Relaxed structures: PdPtSn8

A uniaxial stress strained PdPtSn8 along [100]. Positive strain is tensile. Indices refer to the conventional cell of the ordered crystal (C222). The atoms and the rest of the lattice relaxed, so that the only stress is the imposed one.

PdPtSn8 (C222), relaxed in LAK (VASP):
{"group": "C222", "cell": {"a": 6.694, "b": 11.727, "c": 6.654}, "sites": [["Pd", "2b", 0, 0.5, 0], ["Pt", "2d", 0, 0, 0.5], ["Sn", "8l", 0.1663, 0.1186, 0.1623], ["Sn", "8l", 0.1696, 0.3789, 0.659]]}

PdPtSn8 (C222), relaxed in PBE (CP2K):
{"group": "C222", "cell": {"a": 6.582, "b": 11.832, "c": 6.527}, "sites": [["Pd", "2b", 0, 0.5, 0], ["Pt", "2d", 0, 0, 0.5], ["Sn", "8l", 0.1704, 0.1261, 0.1686], ["Sn", "8l", 0.1716, 0.3737, 0.668]]}

PdPtSn8 (C222), -1.5% uniaxial strain along [100], relaxed in r2SCAN (VASP):
{"group": "C222", "cell": {"a": 6.376, "b": 11.694, "c": 6.438}, "sites": [["Pd", "2b", 0, 0.5, 0], ["Pt", "2d", 0, 0, 0.5], ["Sn", "8l", 0.1716, 0.3724, 0.6693], ["Sn", "8l", 0.1719, 0.1269, 0.169]]}

PdPtSn8 (C222), -1.5% uniaxial strain along [100], relaxed in PBEsol (VASP):
{"group": "C222", "cell": {"a": 6.331, "b": 11.548, "c": 6.405}, "sites": [["Pd", "2b", 0, 0.5, 0], ["Pt", "2d", 0, 0, 0.5], ["Sn", "8l", 0.1686, 0.3727, 0.6699], ["Sn", "8l", 0.1695, 0.1267, 0.1691]]}

PdPtSn8 (C222), -1.5% uniaxial strain along [100], relaxed in LAK (VASP):
{"group": "C222", "cell": {"a": 6.593, "b": 11.865, "c": 6.606}, "sites": [["Pd", "2b", 0, 0.5, 0], ["Pt", "2d", 0, 0, 0.5], ["Sn", "8l", 0.1707, 0.1227, 0.1676], ["Sn", "8l", 0.1738, 0.3765, 0.6649]]}

PdPtSn8 (C222), -1.5% uniaxial strain along [100], relaxed in PBE (CP2K):
{"group": "C222", "cell": {"a": 6.483, "b": 11.877, "c": 6.562}, "sites": [["Pd", "2b", 0, 0.5, 0], ["Pt", "2d", 0, 0, 0.5], ["Sn", "8l", 0.1704, 0.1265, 0.17], ["Sn", "8l", 0.1711, 0.3732, 0.6692]]}

PdPtSn8 (C222), +1.5% uniaxial strain along [100], relaxed in r2SCAN (VASP):
{"group": "C222", "cell": {"a": 6.57, "b": 11.561, "c": 6.383}, "sites": [["Pd", "2b", 0, 0.5, 0], ["Pt", "2d", 0, 0, 0.5], ["Sn", "8l", 0.1711, 0.1256, 0.1648], ["Sn", "8l", 0.1718, 0.3739, 0.6653]]}

PdPtSn8 (C222), +1.5% uniaxial strain along [100], relaxed in PBEsol (VASP):
{"group": "C222", "cell": {"a": 6.524, "b": 11.446, "c": 6.341}, "sites": [["Pd", "2b", 0, 0.5, 0], ["Pt", "2d", 0, 0, 0.5], ["Sn", "8l", 0.1695, 0.3738, 0.6668], ["Sn", "8l", 0.1695, 0.1259, 0.1659]]}

PdPtSn8 (C222), +1.5% uniaxial strain along [100], relaxed in LAK (VASP):
{"group": "C222", "cell": {"a": 6.794, "b": 11.718, "c": 6.64}, "sites": [["Pd", "2b", 0, 0.5, 0], ["Pt", "2d", 0, 0, 0.5], ["Sn", "8l", 0.1661, 0.1179, 0.1612], ["Sn", "8l", 0.1702, 0.3797, 0.658]]}

PdPtSn8 (C222), +1.5% uniaxial strain along [100], relaxed in PBE (CP2K):
{"group": "C222", "cell": {"a": 6.681, "b": 11.793, "c": 6.491}, "sites": [["Pd", "2b", 0, 0.5, 0], ["Pt", "2d", 0, 0, 0.5], ["Sn", "8l", 0.1705, 0.1257, 0.167], ["Sn", "8l", 0.1721, 0.3742, 0.6665]]}

PdPtSn8 (C222), +3% uniaxial strain along [100], relaxed in r2SCAN (VASP):
{"group": "C222", "cell": {"a": 6.667, "b": 11.532, "c": 6.348}, "sites": [["Pd", "2b", 0, 0.5, 0], ["Pt", "2d", 0, 0, 0.5], ["Sn", "8l", 0.1712, 0.1252, 0.1629], ["Sn", "8l", 0.1725, 0.3744, 0.6636]]}

PdPtSn8 (C222), +3% uniaxial strain along [100], relaxed in PBEsol (VASP):
{"group": "C222", "cell": {"a": 6.62, "b": 11.424, "c": 6.301}, "sites": [["Pd", "2b", 0, 0.5, 0], ["Pt", "2d", 0, 0, 0.5], ["Sn", "8l", 0.1699, 0.1256, 0.1646], ["Sn", "8l", 0.1704, 0.3742, 0.6655]]}

PdPtSn8 (C222), +3% uniaxial strain along [100], relaxed in LAK (VASP):
{"group": "C222", "cell": {"a": 6.894, "b": 11.71, "c": 6.628}, "sites": [["Pd", "2b", 0, 0.5, 0], ["Pt", "2d", 0, 0, 0.5], ["Sn", "8l", 0.1658, 0.1168, 0.1605], ["Sn", "8l", 0.1707, 0.38, 0.6568]]}

PdPtSn8 (C222), +3% uniaxial strain along [100], relaxed in PBE (CP2K):
{"group": "C222", "cell": {"a": 6.78, "b": 11.765, "c": 6.451}, "sites": [["Pd", "2b", 0, 0.5, 0], ["Pt", "2d", 0, 0, 0.5], ["Sn", "8l", 0.1705, 0.1254, 0.1654], ["Sn", "8l", 0.1727, 0.3746, 0.6649]]}

PdPtSn8 (C222), +3% uniaxial strain along [100], other dimensions held, relaxed in r2SCAN (VASP):
{"group": "C222", "cell": {"a": 6.667, "b": 11.601, "c": 6.423}, "sites": [["Pd", "2b", 0, 0.5, 0], ["Pt", "2d", 0, 0, 0.5], ["Sn", "8l", 0.1713, 0.1245, 0.1639], ["Sn", "8l", 0.1726, 0.3751, 0.6641]]}

PdPtSn8 (C222), +3% uniaxial strain along [100], other dimensions held, relaxed in PBEsol (VASP):
{"group": "C222", "cell": {"a": 6.62, "b": 11.48, "c": 6.381}, "sites": [["Pd", "2b", 0, 0.5, 0], ["Pt", "2d", 0, 0, 0.5], ["Sn", "8l", 0.1697, 0.1249, 0.1653], ["Sn", "8l", 0.1703, 0.3749, 0.6659]]}

PdPtSn8 (C222), +3% uniaxial strain along [100], other dimensions held, relaxed in LAK (VASP):
{"group": "C222", "cell": {"a": 6.894, "b": 11.73, "c": 6.655}, "sites": [["Pd", "2b", 0, 0.5, 0], ["Pt", "2d", 0, 0, 0.5], ["Sn", "8l", 0.1653, 0.1163, 0.1607], ["Sn", "8l", 0.1702, 0.3807, 0.6569]]}

PdPtSn8 (C222), +3% uniaxial strain along [100], other dimensions held, relaxed in PBE (CP2K):
{"group": "C222", "cell": {"a": 6.78, "b": 11.829, "c": 6.528}, "sites": [["Pd", "2b", 0, 0.5, 0], ["Pt", "2d", 0, 0, 0.5], ["Sn", "8l", 0.1706, 0.1246, 0.1662], ["Sn", "8l", 0.173, 0.3754, 0.6653]]}
